Relaxed structures: LiHg2TlSe2S2

In LiHg2TlSe2S2, every S atom was replaced by O or Te. Each began in the structure of LiHg2TlSe2S2, and the atoms and the lattice relaxed within its symmetry.

LiHg2TlSe2S2 (C2), relaxed in GAM (VASP):
{"group": "C2", "cell": {"a": 13.654, "b": 6.152, "c": 6.138, "beta": 116.39}, "sites": [["Hg", "4c", 0.2496, 0.9884, 0.7383], ["Li", "2a", 0, 0.0373, 0], ["S", "4c", 0.1207, 0.2421, 0.3694], ["Se", "4c", 0.1186, 0.7562, 0.8826], ["Tl", "2b", 0, 0.4894, 0.5]]}

LiHg2TlSe2S2 (C2), relaxed in HSE06 (our DFT code):
{"group": "C2", "cell": {"a": 13.269, "b": 5.979, "c": 5.975, "beta": 116.51}, "sites": [["Hg", "4c", 0.2495, 0.9903, 0.7379], ["Li", "2a", 0, 0.0294, 0], ["S", "4c", 0.1215, 0.2427, 0.3705], ["Se", "4c", 0.1196, 0.7564, 0.883], ["Tl", "2b", 0, 0.4916, 0.5]]}

LiHg2TlSe2O2 (C2), relaxed in PBEsol (our DFT code):
{"group": "C2", "cell": {"a": 11.914, "b": 5.622, "c": 5.409, "beta": 115.45}, "sites": [["Hg", "4c", 0.2423, 0.0392, 0.7962], ["Li", "2a", 0, 0.8785, 0], ["O", "4c", 0.1147, 0.7587, 0.8657], ["Se", "4c", 0.1143, 0.2354, 0.3261], ["Tl", "2b", 0, 0.555, 0.5]]}

LiHg2TlSe2O2 (C2), relaxed in HSE06 (our DFT code):
{"group": "C2", "cell": {"a": 11.994, "b": 5.654, "c": 5.438, "beta": 115.36}, "sites": [["Hg", "4c", 0.2442, 0.0347, 0.798], ["Li", "2a", 0, 0.8825, 0], ["O", "4c", 0.1137, 0.7552, 0.8634], ["Se", "4c", 0.115, 0.2393, 0.3358], ["Tl", "2b", 0, 0.5591, 0.5]]}

LiHg2TlTe2Se2 (C2), relaxed in PBEsol (our DFT code):
{"group": "C2", "cell": {"a": 13.884, "b": 6.24, "c": 6.267, "beta": 115.64}, "sites": [["Hg", "4c", 0.2477, 0.4831, 0.2568], ["Li", "2a", 0, 0.0576, 0], ["Se", "4c", 0.1256, 0.2345, 0.3788], ["Te", "4c", 0.1183, 0.7602, 0.8913], ["Tl", "2b", 0, 0.4867, 0.5]]}

LiHg2TlTe2Se2 (C2), relaxed in GAM (VASP):
{"group": "C2", "cell": {"a": 14.504, "b": 6.549, "c": 6.526, "beta": 115.94}, "sites": [["Hg", "4c", 0.2486, 0.4859, 0.2578], ["Li", "2a", 0, 0.0523, 0], ["Se", "4c", 0.1234, 0.2392, 0.374], ["Te", "4c", 0.1192, 0.7568, 0.8856], ["Tl", "2b", 0, 0.4839, 0.5]]}

LiHg2TlTe2Se2 (C2), relaxed in HSE06 (our DFT code):
{"group": "C2", "cell": {"a": 13.99, "b": 6.314, "c": 6.321, "beta": 116.04}, "sites": [["Hg", "4c", 0.2489, 0.4884, 0.2612], ["Li", "2a", 0, 0.0467, 0], ["Se", "4c", 0.124, 0.2395, 0.3751], ["Te", "4c", 0.1195, 0.7567, 0.885], ["Tl", "2b", 0, 0.4841, 0.5]]}
